Relaxed structures: PbGe7SeTe7

A uniaxial stress strained PbGe7SeTe7 along [100]. Positive strain is tensile. Indices refer to the conventional cell of the ordered crystal (Cm). The atoms and the rest of the lattice relaxed, so that the only stress is the imposed one.

PbGe7SeTe7 (Cm), -1.5% uniaxial strain along [100], relaxed in r2SCAN (VASP):
{"group": "Cm", "cell": {"a": 14.909, "b": 4.216, "c": 14.619, "beta": 98.74}, "sites": [["Ge", "2a", 0.0117, 0.5, 0.7638], ["Ge", "2a", 0.0176, 0.5, 0.2485], ["Ge", "2a", 0.0198, 0, 0.0046], ["Ge", "2a", 0.2568, 0.5, 0.6433], ["Ge", "2a", 0.2618, 0, 0.3761], ["Ge", "2a", 0.2667, 0, 0.8714], ["Ge", "2a", 0.2693, 0.5, 0.1208], ["Pb", "2a", 0.0032, 0, 0.499], ["Se", "2a", 0.3497, 0.5, 0.8066], ["Te", "2a", 0.1089, 0, 0.6985], ["Te", "2a", 0.1168, 0, 0.1814], ["Te", "2a", 0.1189, 0.5, 0.9386], ["Te", "2a", 0.1217, 0.5, 0.4235], ["Te", "2a", 0.3488, 0, 0.5657], ["Te", "2a", 0.3614, 0.5, 0.304], ["Te", "2a", 0.3669, 0, 0.0543]]}

PbGe7SeTe7 (Cm), -1.5% uniaxial strain along [100], relaxed in PBEsol (VASP):
{"group": "Cm", "cell": {"a": 14.014, "b": 4.196, "c": 14.604, "beta": 99.52}, "sites": [["Ge", "2a", 0.011, 0.5, 0.2479], ["Ge", "2a", 0.0132, 0, 0.0024], ["Ge", "2a", 0.253, 0.5, 0.6464], ["Ge", "2a", 0.2592, 0, 0.3737], ["Ge", "2a", 0.2616, 0.5, 0.1208], ["Ge", "2a", 0.2644, 0, 0.8744], ["Ge", "2a", 0.4994, 0, 0.7608], ["Pb", "2a", 0.0009, 0, 0.5014], ["Se", "2a", 0.3598, 0.5, 0.8098], ["Te", "2a", 0.111, 0, 0.6996], ["Te", "2a", 0.1222, 0.5, 0.9348], ["Te", "2a", 0.1222, 0, 0.1805], ["Te", "2a", 0.1289, 0.5, 0.4241], ["Te", "2a", 0.3515, 0, 0.5667], ["Te", "2a", 0.3693, 0.5, 0.3], ["Te", "2a", 0.3724, 0, 0.0568]]}

PbGe7SeTe7 (Cm), -3% uniaxial strain along [100], relaxed in r2SCAN (VASP) (doubtful: the cell's symmetry or starting geometry may have kept it from a lower structure):
{"group": "Cm", "cell": {"a": 14.696, "b": 4.152, "c": 15.684, "beta": 104.37}, "sites": [["Ge", "2a", 0.2376, 0, 0.8859], ["Ge", "2a", 0.2402, 0.5, 0.1286], ["Ge", "2a", 0.2468, 0, 0.3867], ["Ge", "2a", 0.254, 0.5, 0.6511], ["Ge", "2a", 0.4826, 0, 0.7597], ["Ge", "2a", 0.4913, 0, 0.2509], ["Ge", "2a", 0.4922, 0.5, 0.0126], ["Pb", "2a", 0.4979, 0.5, 0.5096], ["Se", "2a", 0.3859, 0.5, 0.7969], ["Te", "2a", 0.1279, 0.5, 0.9264], ["Te", "2a", 0.1321, 0, 0.173], ["Te", "2a", 0.135, 0.5, 0.4187], ["Te", "2a", 0.1416, 0, 0.6931], ["Te", "2a", 0.3686, 0, 0.5581], ["Te", "2a", 0.3822, 0.5, 0.2934], ["Te", "2a", 0.384, 0, 0.0554]]}

PbGe7SeTe7 (Cm), -3% uniaxial strain along [100], relaxed in PBEsol (VASP):
{"group": "Cm", "cell": {"a": 13.803, "b": 4.192, "c": 14.985, "beta": 100.98}, "sites": [["Ge", "2a", 0.0001, 0.5, 0.2498], ["Ge", "2a", 0.0008, 0, 0.0054], ["Ge", "2a", 0.2489, 0.5, 0.1249], ["Ge", "2a", 0.2502, 0.5, 0.6533], ["Ge", "2a", 0.253, 0, 0.3798], ["Ge", "2a", 0.2534, 0, 0.8814], ["Ge", "2a", 0.4892, 0, 0.7629], ["Pb", "2a", 0.4967, 0.5, 0.5072], ["Se", "2a", 0.3751, 0.5, 0.8052], ["Te", "2a", 0.1223, 0, 0.697], ["Te", "2a", 0.1297, 0, 0.1745], ["Te", "2a", 0.1305, 0.5, 0.9284], ["Te", "2a", 0.1327, 0.5, 0.419], ["Te", "2a", 0.3574, 0, 0.562], ["Te", "2a", 0.3786, 0.5, 0.2951], ["Te", "2a", 0.3814, 0, 0.054]]}

PbGe7SeTe7 (Cm), -4.5% uniaxial strain along [100], relaxed in r2SCAN (VASP):
{"group": "Cm", "cell": {"a": 14.468, "b": 4.173, "c": 15.76, "beta": 104.03}, "sites": [["Ge", "2a", 0.2402, 0, 0.8862], ["Ge", "2a", 0.2422, 0.5, 0.13], ["Ge", "2a", 0.2487, 0, 0.3862], ["Ge", "2a", 0.2539, 0.5, 0.6536], ["Ge", "2a", 0.4851, 0, 0.7618], ["Ge", "2a", 0.4927, 0.5, 0.012], ["Ge", "2a", 0.4932, 0, 0.2513], ["Pb", "2a", 0.4983, 0.5, 0.5104], ["Se", "2a", 0.3853, 0.5, 0.7979], ["Te", "2a", 0.1282, 0.5, 0.9257], ["Te", "2a", 0.1308, 0, 0.172], ["Te", "2a", 0.1336, 0.5, 0.4159], ["Te", "2a", 0.1383, 0, 0.6935], ["Te", "2a", 0.366, 0, 0.5567], ["Te", "2a", 0.3814, 0.5, 0.2931], ["Te", "2a", 0.3821, 0, 0.0537]]}

PbGe7SeTe7 (Cm), -4.5% uniaxial strain along [100], relaxed in PBEsol (VASP):
{"group": "Cm", "cell": {"a": 13.589, "b": 4.216, "c": 15.061, "beta": 100.9}, "sites": [["Ge", "2a", 0.0009, 0.5, 0.2492], ["Ge", "2a", 0.0013, 0, 0.0057], ["Ge", "2a", 0.2501, 0.5, 0.1253], ["Ge", "2a", 0.2504, 0.5, 0.6544], ["Ge", "2a", 0.2538, 0, 0.3796], ["Ge", "2a", 0.2539, 0, 0.8816], ["Ge", "2a", 0.4895, 0, 0.7634], ["Pb", "2a", 0.4972, 0.5, 0.5077], ["Se", "2a", 0.3745, 0.5, 0.8058], ["Te", "2a", 0.1214, 0, 0.6975], ["Te", "2a", 0.1296, 0, 0.1742], ["Te", "2a", 0.1298, 0.5, 0.9282], ["Te", "2a", 0.132, 0.5, 0.4175], ["Te", "2a", 0.3564, 0, 0.5616], ["Te", "2a", 0.3787, 0.5, 0.2947], ["Te", "2a", 0.3807, 0, 0.0537]]}

PbGe7SeTe7 (Cm), -4.5% uniaxial strain along [100], other dimensions held, relaxed in r2SCAN (VASP):
{"group": "Cm", "cell": {"a": 14.455, "b": 4.202, "c": 14.568, "beta": 98.3}, "sites": [["Ge", "2a", 0.008, 0.5, 0.7642], ["Ge", "2a", 0.0153, 0.5, 0.2486], ["Ge", "2a", 0.0182, 0, 0.0048], ["Ge", "2a", 0.2553, 0.5, 0.6458], ["Ge", "2a", 0.2609, 0, 0.3755], ["Ge", "2a", 0.2662, 0, 0.8731], ["Ge", "2a", 0.2672, 0.5, 0.1218], ["Pb", "2a", 0.0016, 0, 0.5007], ["Se", "2a", 0.3531, 0.5, 0.807], ["Te", "2a", 0.1093, 0, 0.6983], ["Te", "2a", 0.1188, 0, 0.1804], ["Te", "2a", 0.1203, 0.5, 0.9367], ["Te", "2a", 0.1235, 0.5, 0.4224], ["Te", "2a", 0.3488, 0, 0.5649], ["Te", "2a", 0.3648, 0.5, 0.3017], ["Te", "2a", 0.3688, 0, 0.0541]]}

PbGe7SeTe7 (Cm), -4.5% uniaxial strain along [100], other dimensions held, relaxed in PBEsol (VASP):
{"group": "Cm", "cell": {"a": 13.587, "b": 4.179, "c": 14.529, "beta": 99.13}, "sites": [["Ge", "2a", 0.0066, 0.5, 0.2485], ["Ge", "2a", 0.0082, 0, 0.0028], ["Ge", "2a", 0.2495, 0.5, 0.6502], ["Ge", "2a", 0.256, 0.5, 0.1222], ["Ge", "2a", 0.2571, 0, 0.3757], ["Ge", "2a", 0.2605, 0, 0.8779], ["Ge", "2a", 0.4927, 0, 0.7625], ["Pb", "2a", 0.4982, 0.5, 0.5045], ["Se", "2a", 0.3662, 0.5, 0.8083], ["Te", "2a", 0.1141, 0, 0.6992], ["Te", "2a", 0.127, 0.5, 0.9313], ["Te", "2a", 0.127, 0, 0.1774], ["Te", "2a", 0.1316, 0.5, 0.4221], ["Te", "2a", 0.3527, 0, 0.565], ["Te", "2a", 0.3751, 0.5, 0.297], ["Te", "2a", 0.3777, 0, 0.0554]]}
